Na2GeO2 (C2/c)

This crystal was modelled from Ag2GeO2 (C2/c; itself made from Cu2PbO2 by substitution) by replacing Ag by Na.

PBEsol: plane-wave DFT (VASP), gave the structure
MACE-MPA-0: machine-learned potential, relaxed for itself

Computing times, on virtual CPUs of a shared server
Method | k-points | One run
PBEsol (VASP) | 6×6×7 | 3.4 min on 6 CPUs
MACE-MPA-0 | n/a | under 1 s on 1 CPU
One run is the wall time to compute the 10-atom cell from scratch, at fixed geometry with those k-points, plus any analysis of its bands, orbitals and charges, which differs between methods.

The cell's proportions changed by 51% as it relaxed. A machine-learned potential finds that this structure, once disturbed, distorts and gains at least 113 meV per atom. In PBEsol, the conduction edge lies off the points of symmetry and was only roughly located, which at times puts the electron mass 10% or more off.

Band gap (eV): PBEsol gives 1.55
Formation energy (eV/atom): PBEsol gives −1.323, MACE-MPA-0 gives −1.385
Volume per atom (Å³): PBEsol gives 16.77, MACE-MPA-0 gives 17.14
Harmonic-mean electron mass (m_e): PBEsol gives 0.806
Harmonic-mean hole mass (m_e): PBEsol gives 3.48

In PBEsol the gap is indirect; the valence edge is mainly O p and Ge s. Local-orbital PBE in the program CP2K disagrees on the harmonic-mean hole mass, giving 4.99 m_e.

At 0 K, MACE-MPA-0 finds it unstable against strain.

The crystal is monoclinic (C2/c). Its primitive cell in fractional coordinates:
a, b, c = 6.937, 6.937, 5.556 Å; α, β, γ = 121.73°, 121.73°, 94.83°
O 0.7429 0.6599 0.3573
O 0.3401 0.2571 0.1427
O 0.2571 0.3401 0.6427
O 0.6599 0.7429 0.8573
Ge 0.4299 0.5701 0.25
Ge 0.5701 0.4299 0.75
Na 0 0 0
Na 0 0 0.5
Na 0 0.5 0.5
Na 0.5 0 0

Ge has 4 O at 1.87 to 2.26 Å.